Crystal record: ScCd2TaO6 (P4/mmm)

ScCd2TaO6 was modelled from ScPb2VO6 (P4/mmm; itself made from PbTiO3 by substitution) by replacing V by Ta, then replacing Pb by Cd.

r2SCAN: meta-GGA DFT (VASP), gave the structure
PBEsol: plane-wave DFT (GPAW), relaxed for itself
MACE-MPA-0: machine-learned potential, relaxed for itself
AM05: plane-wave DFT (VASP), at the r2SCAN geometry

Computing times, on virtual CPUs of a shared Intel Xeon server
Method | k-points | One run
r2SCAN (VASP) | 8×8×4 | not given
PBEsol (GPAW) | 8×8×4 | 1.7 min on 6 CPUs
AM05 (VASP) | 8×8×4 | not given
MACE-MPA-0 | n/a | under 1 s on 1 CPU
One run is the wall time to compute the 10-atom cell from scratch, at fixed geometry with those k-points, plus any analysis of its bands, orbitals and charges, which differs between methods.

A machine-learned potential finds that this structure, once disturbed, distorts and gains at least 194 meV per atom. The density of states is a broadened average over interpolated bands, and can be 20% or more from the value at the Fermi level itself.

Band gap (eV): r2SCAN gives 0.25, PBEsol gives 0.00, AM05 gives 0.00
Formation energy (eV/atom): r2SCAN gives −2.346, PBEsol gives −2.097, MACE-MPA-0 gives −2.259
Volume per atom (Å³): r2SCAN gives 12.85, PBEsol gives 12.73, MACE-MPA-0 gives 13.23
Density of states at E_F (states/eV per atom): PBEsol gives 0.17, AM05 gives 0.18

At 0 K, MACE-MPA-0 finds it unstable against strain.

Tetragonal, P4/mmm (No. 123), with a = 3.989 Å, c = 8.076 Å
O 2f (0, 1/2, 0), 2h (1/2, 1/2, 0.258), 2e (0, 1/2, 1/2)
Sc 1c (1/2, 1/2, 0)
Ta 1d (1/2, 1/2, 1/2)
Cd 2g (0, 0, 0.202)